Relaxed structures: ZrGeSi

Films of ZrGeSi with (010) faces were cut to different thicknesses. Each has the bulk's composition, and bare surfaces. Indices refer to the conventional cell of the ordered crystal (Fdd2). The in-plane lattice was held at the bulk's, and all atoms relaxed.

The (010) surface of ZrGeSi (Fdd2), 4.6 Å film, relaxed in PBE (VASP):
6
Lattice="5.1296 0 0 -2.4924 4.4834 0 0 0 15.2776" pbc="T T F"
Ge 3.06 2.526 6.313
Zr 0.628 1.112 6.645
Si 0.927 4.208 6.669
Si 2.173 1.967 8.609
Zr -0.618 3.354 8.632
Ge 4.306 0.284 8.965

The (010) surface of ZrGeSi (Fdd2), 6.8 Å film, relaxed in PBE (VASP):
9
Lattice="5.1296 0 0 -2.4924 4.4834 0 0 0 17.5552" pbc="T T F"
Zr 0.678 1.134 6.537
Ge 3.069 2.577 6.48
Si 0.898 4.145 6.576
Ge 4.443 0.404 8.778
Si 1.974 1.856 8.778
Zr -0.592 3.365 8.778
Si -0.55 1.684 10.979
Zr 1.975 3.34 11.018
Ge 1.876 0.549 11.075

The (010) surface of ZrGeSi (Fdd2), 9.1 Å film, relaxed in PBE (VASP):
12
Lattice="5.1296 0 0 -2.4924 4.4834 0 0 0 19.8328" pbc="T T F"
Ge 3.039 2.558 6.468
Zr 0.668 1.115 6.558
Si 0.929 4.164 6.594
Zr -0.593 3.346 8.706
Ge 4.414 0.392 8.812
Si 2.021 1.874 8.757
Ge 1.849 0.392 11.021
Si -0.544 1.874 11.075
Zr 1.972 3.346 11.127
Si -1.636 4.164 13.238
Zr 3.232 1.115 13.274
Ge 0.474 2.558 13.365

The (010) surface of ZrGeSi (Fdd2), 11.4 Å film, relaxed in PBE (VASP):
15
Lattice="5.1296 0 0 -2.4924 4.4834 0 0 0 22.1103" pbc="T T F"
Zr 0.673 1.123 6.544
Ge 3.053 2.577 6.468
Si 0.905 4.182 6.598
Zr -0.59 3.356 8.732
Ge 4.434 0.405 8.801
Si 2.014 1.856 8.761
Ge 1.862 0.413 11.055
Si -0.545 1.829 11.055
Zr 2.002 3.348 11.055
Ge 0.627 2.653 13.309
Si -1.818 4.063 13.349
Zr 3.229 1.127 13.378
Si 0.74 3.902 15.512
Zr 0.665 1.108 15.566
Ge 3.187 2.805 15.643
